Relaxed structures: Zr6PtIn

One point defect at a time was put into Zr6PtIn: In vacancy; Pt vacancy. The perfect cell has 32 atoms. Its lattice was held, and the atoms relaxed.

A neutral In vacancy in Zr6PtIn (Pm-3), 32-atom cell, relaxed in r2SCAN:
{"group": "Im-3", "cell": {"a": 11.068}, "sites": [["In", "6b", 0, 0, 0.5], ["Pt", "8c", 0.25, 0.25, 0.25], ["Zr", "24g", 0, 0.2495, 0.1294], ["Zr", "24g", 0, 0.25, 0.371]]}

A neutral In vacancy in Zr6PtIn (Pm-3), 32-atom cell, relaxed in PBEsol:
{"group": "Im-3", "cell": {"a": 10.939}, "sites": [["In", "6b", 0, 0, 0.5], ["Pt", "8c", 0.25, 0.25, 0.25], ["Zr", "24g", 0, 0.2486, 0.1287], ["Zr", "24g", 0, 0.2502, 0.3715]]}

A neutral Pt vacancy in Zr6PtIn (Pm-3), 32-atom cell, relaxed in r2SCAN:
{"group": "Im-3", "cell": {"a": 11.068}, "sites": [["In", "8c", 0.25, 0.25, 0.25], ["Pt", "6b", 0, 0, 0.5], ["Zr", "24g", 0, 0.1226, 0.2585], ["Zr", "24g", 0, 0.377, 0.2515]]}

A neutral Pt vacancy in Zr6PtIn (Pm-3), 32-atom cell, relaxed in PBEsol:
{"group": "Im-3", "cell": {"a": 10.939}, "sites": [["In", "8c", 0.25, 0.25, 0.25], ["Pt", "6b", 0, 0, 0.5], ["Zr", "24g", 0, 0.1229, 0.2574], ["Zr", "24g", 0, 0.377, 0.2513]]}
